Sr2RuAgSi2 (P-4m2)

This crystal was derived from Sr2RuRhSi2 (P-4m2) by replacing Rh by Ag.

Our DFT code relaxed the cell in PBEsol, with our DFT code's soft PAW datasets, plane waves to 420 eV, Gaussian smearing of 0.1 eV.

Computing times, on virtual CPUs of a shared AMD EPYC server
Method | k-points | One run
PBEsol (our DFT code) | 10×10×5 | 33 s on 1 CPU
mBEEF (VASP) | 10×10×5 | not given
r2SCAN+rVV10 (VASP) | 10×10×5 | not given
HSE06 (our DFT code) | 8×8×4 | 65 s on 4 CPUs
PBEsol+DMFT (w2dynamics) | 8×8×4 | not given
One run is the wall time to compute the 6-atom cell from scratch, at fixed geometry with those k-points, plus any analysis of its bands, orbitals and charges, which differs between methods. DMFT's k-points and times are for primitive cells, which can have fewer atoms, and one run covers its bands and all the iterations of its loop.

The plasma energy is the unscreened one, from the bands' slopes on the Fermi surface, which was sampled on a fine grid of its own, and not on the k-mesh. It is not the plasmon's energy, which is shifted by transitions between bands. Among metals that have been measured, Drude fits to optical data mostly come within 10% of such values for simple and noble metals. They are up to about 40% lower for transition metals and their compounds, and lower still for strongly correlated ones. The mean over directions is a root mean square. The resistivity is only the part that phonons cause in a perfect, ordered crystal, by the Boltzmann equation with harmonic phonons and no thermal expansion. In tests, half of 74 compounds measured 1.1 to 2 times r2SCAN's value, or 1.2 to 2.1 times PBEsol's, in part from their defects. A quarter measured more, carbides often several times as much, and a few about a third less than was computed. The mean over directions is the inverse of the mean conductivity, and is near a polycrystal's value.

data_Sr2RuAgSi2
_symmetry_space_group_name_H-M 'P-4m2'
_symmetry_Int_Tables_number 115
_cell_length_a 4.075
_cell_length_b 4.075
_cell_length_c 8.477
_cell_angle_alpha 90
_cell_angle_beta 90
_cell_angle_gamma 90
loop_
_atom_site_label
_atom_site_fract_x
_atom_site_fract_y
_atom_site_fract_z
Si1 0.5 0 0.1641
Sr1 0 0.5 0.3198
Ru1 0 0 0
Ag1 0.5 0.5 0

Formation energy (eV/atom): PBEsol gives −0.341
Volume per atom (Å³): PBEsol gives 23.46
Resistivity from phonons at 300 K (mean over directions), in μΩ cm: PBEsol gives 34.0
Drude plasma energy (mean over directions), in eV: PBEsol gives 3.06

It has no band gap in PBEsol. It has none in HSE06 either. The machine-learned potential PET-MAD-S 1.6 has no result, as it relaxes the crystal to another structure. Dynamical mean-field theory (PBEsol+DMFT in w2dynamics; U = 4.7 eV and J = 0.62 eV on Ru d) describes the paramagnet at 600 K. Such results depend on U and J. The paramagnet is a Fermi liquid. It has a mass enhancement of 1.1 and no large unscreened d moment.

At 0 K, PBEsol finds no imaginary vibration in a supercell of 108 atoms.